Relaxed structures: Cu5In

In Cu5In, every In atom was replaced by Ni or Sn. Each began in the structure of Cu5In, and the atoms and the lattice relaxed within its symmetry.

Cu5In (P-6m2), relaxed in PBEsol (VASP):
{"group": "P-6m2", "cell": {"a": 2.737, "c": 12.374}, "sites": [["Cu", "1d", "1/3", "2/3", 0.5], ["Cu", "2g", 0, 0, 0.343], ["Cu", "2h", "1/3", "2/3", 0.1868], ["In", "1a", 0, 0, 0]]}

Cu5Ni (P-6m2), relaxed in PBEsol (VASP):
{"group": "P-6m2", "cell": {"a": 2.499, "c": 12.383}, "sites": [["Cu", "1d", "1/3", "2/3", 0.5], ["Cu", "2g", 0, 0, 0.3317], ["Cu", "2h", "1/3", "2/3", 0.1638], ["Ni", "1a", 0, 0, 0]]}

Cu5Sn (P-6m2), unstable to distortion according to a learned potential, relaxed in PBEsol (VASP):
{"group": "P-6m2", "cell": {"a": 2.815, "c": 12.151}, "sites": [["Cu", "1d", "1/3", "2/3", 0.5], ["Cu", "2g", 0, 0, 0.3448], ["Cu", "2h", "1/3", "2/3", 0.1896], ["Sn", "1a", 0, 0, 0]]}
